Crystal record: CsGaTe2 (Ama2)

This crystal was derived from CsAlTe2 (Ama2) by replacing Al by Ga.

Method
The geometry is from HSE06 (VASP, 450 eV cutoff) under symmetry constraints. Values from r2SCAN (VASP) and the machine-learned potential PET-OMAD-S follow a separate relaxation.

Computing times, on virtual CPUs of a shared Intel Xeon server
Method | k-points | One run
HSE06 (VASP) | 3×3×3 | 5.8 min on 12 CPUs
r2SCAN (VASP) | 4×4×4 | 3.3 min on 2 CPUs
TPSS (VASP) | 4×4×4 | 19 min on 1 CPU
TASK (VASP) | 4×4×4 | 5.9 min on 1 CPU
r2SCANh (VASP) | 2×2×2 | 3.8 min on 2 CPUs
PET-OMAD-S | n/a | under 1 s on 1 CPU
One run is the wall time to compute the 8-atom cell from scratch, at fixed geometry with those k-points, plus any analysis of its bands, orbitals and charges, which differs between methods. Semilocal runs correct the energies, forces and stresses of HSE06 (VASP) for a coarse k-mesh, and a single run's time leaves them out.

Spin-orbit coupling is left out of the properties listed below, though the crystal holds Te.

Structure
data_CsGaTe2
_symmetry_space_group_name_H-M 'Ama2'
_symmetry_Int_Tables_number 40
_cell_length_a 6.848
_cell_length_b 14.058
_cell_length_c 8.044
_cell_angle_alpha 90
_cell_angle_beta 90
_cell_angle_gamma 90
loop_
_atom_site_label
_atom_site_fract_x
_atom_site_fract_y
_atom_site_fract_z
Ga1 0 0 0.6319
Te1 0.75 0.1086 0.4734
Te2 0.25 0.0979 0.815
Cs1 0.25 0.3205 0.4969

Properties
Property | Method and value
Band gap (eV) | HSE06 gives 2.29, r2SCAN gives 1.74
Formation energy (eV/atom) | HSE06 gives −0.837, r2SCAN gives −0.855, PET-OMAD-S gives −0.670
Volume per atom (Å³) | HSE06 gives 48.39, r2SCAN gives 46.44, PET-OMAD-S gives 43.66
Harmonic-mean electron mass (m_e) | r2SCAN gives 0.760
Harmonic-mean hole mass (m_e) | r2SCAN gives 0.92
Highest TO phonon at Γ (cm⁻¹) | PET-OMAD-S gives 230

TASK in the program VASP disagrees on the harmonic-mean electron mass, giving 1.107 m_e. PBEsol in the program VASP disagrees on the harmonic-mean hole mass, giving 0.57 m_e. Local-orbital optB88-vdW in the program SIESTA has no result, as it relaxes the parent to another structure.

Stability
At 0 K, PBEsol in the program VASP finds almost no stiffness against one strain.